Orthorhombic Zr3Ru6Sn2Ge from first principles

This crystal was derived from ZrRu2Sn (Fm-3m) by replacing 33.3% of the Sn by Ge in an ordered pattern.

Structure relaxed by r2SCAN in our DFT code. Relaxed separately: the hybrid HSE06 (our DFT code), PBEsol (our DFT code) and the machine-learned potential PET-OMat-S.

Computing times, on virtual CPUs of a shared AMD EPYC server
Method | k-points | One run
r2SCAN (our DFT code) | 7×7×7 | 1.9 min on 1 CPU
PBEsol (our DFT code) | 7×7×7 | 71 s on 1 CPU
r2SCAN-L (VASP) | 7×7×7 | not given
r2SCAN (our DFT code, second run) | 7×7×7 | 2.5 min on 4 CPUs
HSE06 (our DFT code) | 7×7×7 | 49 s on 16 CPUs
PET-OMat-S | n/a | under 1 s on 1 CPU
One run is the wall time to compute the 12-atom cell from scratch, at fixed geometry with those k-points, plus any analysis of its bands, orbitals and charges, which differs between methods.

The density of states is a broadened average over interpolated bands, and can be 20% or more from the value at the Fermi level itself.

data_Zr3Ru6Sn2Ge
_symmetry_space_group_name_H-M 'Immm'
_symmetry_Int_Tables_number 71
_cell_length_a 4.507
_cell_length_b 6.377
_cell_length_c 13.514
_cell_angle_alpha 90
_cell_angle_beta 90
_cell_angle_gamma 90
loop_
_atom_site_label
_atom_site_fract_x
_atom_site_fract_y
_atom_site_fract_z
Zr1 0 0 0.1656
Zr2 0 0 0.5
Ru1 0 0.2539 0.3362
Ru2 0 0.2428 0
Ge1 0.5 0 0
Sn1 0 0.5 0.1666

Property | r2SCAN | HSE06 | PBEsol | PET-OMat-S
Band gap (eV) | 0.02 | 0.52 | 0.00 | n/a
Formation energy (eV/atom) | −0.653 | −0.857 | −0.601 | −0.572
Volume per atom (Å³) | 16.18 | 15.97 | 15.90 | 16.45
Bulk modulus (GPa) | n/a | n/a | 217 | 192
Density of states within 0.4 eV of E_F (states/eV per atom) | n/a | n/a | 0.22 | n/a
Shear modulus (GPa) | n/a | n/a | 108 | 100
Debye temperature from elasticity (K) | n/a | n/a | 426 | 412

At 0 K, r2SCAN finds no imaginary vibration at the zone centre. Its r2SCAN energy of mixing from ZrRu2Sn and ZrRu2Ge in the Fm-3m structure is +10 meV/atom.